Crystal record: AuSbF6 (R-3)

AuSbF6 was built from CuSbF6 (R-3) by replacing Cu by Au.

The geometry is from PBEsol (our DFT code, 420 eV cutoff) under symmetry constraints. Single-point runs followed with G0W0@r2SCAN (VASP). Values from the machine-learned potential SevenNet-l3i5 follow a separate relaxation.

Computing times, on virtual CPUs of a shared AMD EPYC server
Method | k-points | One run
PBEsol (our DFT code) | 8×8×8 | 33 s on 1 CPU
TASK (VASP) | 8×8×8 | not given
HISS (our DFT code) | 8×8×8 | 51 s on 8 CPUs
HSE06 (our DFT code) | 8×8×8 | 50 s on 8 CPUs
HSE06 (VASP) | 4×4×4 | not given
G0W0@r2SCAN (VASP) | 3×3×3 | not given
QSGW (VASP) | 2×2×2 | not given
SevenNet-l3i5 | n/a | under 1 s on 1 CPU
One run is the wall time to compute the 8-atom cell from scratch, at fixed geometry with those k-points, plus any analysis of its bands, orbitals and charges, which differs between methods.

A machine-learned potential finds that this structure, once disturbed, distorts and gains at least 11 meV per atom. The G0W0@r2SCAN gap is rough, as its basis and k-mesh aren't fully converged. Spin-orbit coupling is left out of the properties listed below, though the crystal holds Sb.

The crystal is trigonal (R-3). Its primitive cell in fractional coordinates:
a, b, c = 6.134, 6.134, 6.134 Å; α, β, γ = 53.4°, 53.4°, 53.4°
F 0.4134 0.7208 0.1535
F 0.5866 0.2792 0.8465
F 0.7208 0.1535 0.4134
F 0.2792 0.8465 0.5866
F 0.1535 0.4134 0.7208
F 0.8465 0.5866 0.2792
Au 0 0 0
Sb 0.5 0.5 0.5

At 0 K, PBEsol finds almost no stiffness against one strain, though PBEsol in the program GPAW finds no imaginary vibration at the zone centre.

Band gap (eV): PBEsol gives 0.37, G0W0@r2SCAN gives 2.94
Formation energy (eV/atom): PBEsol gives −1.727, SevenNet-l3i5 gives −1.855
Volume per atom (Å³): PBEsol gives 17.25, SevenNet-l3i5 gives 17.33
Bulk modulus (GPa): SevenNet-l3i5 gives 9

In PBEsol the gap is direct; the valence edge is mainly Au d; the conduction edge is mainly Au s and Sb s. QSGW tends to overestimate gaps. The self-consistent QSGW in the program VASP gives a band gap of 5.22 eV. The hybrid HISS in our DFT code disagrees on the volume per atom, giving 19.58 Å³. The hybrid HSE06 in our DFT code disagrees on the volume per atom, giving 19.35 Å³. r2SCAN in our DFT code has no result, as it relaxes the crystal to another structure.